Relaxed structures: CdAl2HfO6

In CdAl2HfO6, one Cd atom in 4 was replaced by Cu, Zn or Ag. All runs used one cell of 40 atoms, in which the atoms and the lattice relaxed.

Cu substituting for Cd in CdAl2HfO6 (P-3m1), 1 in 4, spin-polarized, relaxed in PBE (VASP):
{"group": "P-3m1", "cell": {"a": 6.766, "c": 11.395}, "sites": [["Al", "2d", "1/3", "2/3", 0.7433], ["Al", "6i", 0.165, 0.33, 0.2551], ["Cd", "3e", 0, 0.5, 0], ["Cu", "1a", 0, 0, 0], ["Hf", "1b", 0, 0, 0.5], ["Hf", "3f", 0, 0.5, 0.5], ["O", "2c", 0, 0, 0.2948], ["O", "2d", "1/3", "2/3", 0.5734], ["O", "2d", "1/3", "2/3", 0.893], ["O", "6i", 0.0018, 0.5009, 0.2902], ["O", "6i", 0.1567, 0.3133, 0.1044], ["O", "6i", 0.1673, 0.3345, 0.4281]]}

Zn substituting for Cd in CdAl2HfO6 (P-3m1), 1 in 4, relaxed in PBE (VASP):
{"group": "P-3m1", "cell": {"a": 6.771, "c": 11.395}, "sites": [["Al", "2d", "1/3", "2/3", 0.7432], ["Al", "6i", 0.1651, 0.3303, 0.2554], ["Cd", "3e", 0, 0.5, 0], ["Hf", "1b", 0, 0, 0.5], ["Hf", "3f", 0, 0.5, 0.5], ["O", "2c", 0, 0, 0.2951], ["O", "2d", "1/3", "2/3", 0.5734], ["O", "2d", "1/3", "2/3", 0.8929], ["O", "6i", 0.0019, 0.501, 0.2905], ["O", "6i", 0.157, 0.3139, 0.105], ["O", "6i", 0.1673, 0.3346, 0.4283], ["Zn", "1a", 0, 0, 0]]}

Ag substituting for Cd in CdAl2HfO6 (P-3m1), 1 in 4, spin-polarized, relaxed in PBE (VASP):
{"group": "P-3m1", "cell": {"a": 6.8, "c": 11.466}, "sites": [["Ag", "1a", 0, 0, 0], ["Al", "2d", "1/3", "2/3", 0.7409], ["Al", "6i", 0.1665, 0.3329, 0.259], ["Cd", "3e", 0, 0.5, 0], ["Hf", "1b", 0, 0, 0.5], ["Hf", "3f", 0, 0.5, 0.5], ["O", "2c", 0, 0, 0.2938], ["O", "2d", "1/3", "2/3", 0.5707], ["O", "2d", "1/3", "2/3", 0.8902], ["O", "6i", 0.0003, 0.5002, 0.7056], ["O", "6i", 0.1665, 0.333, 0.4289], ["O", "6i", 0.1674, 0.3348, 0.1092]]}
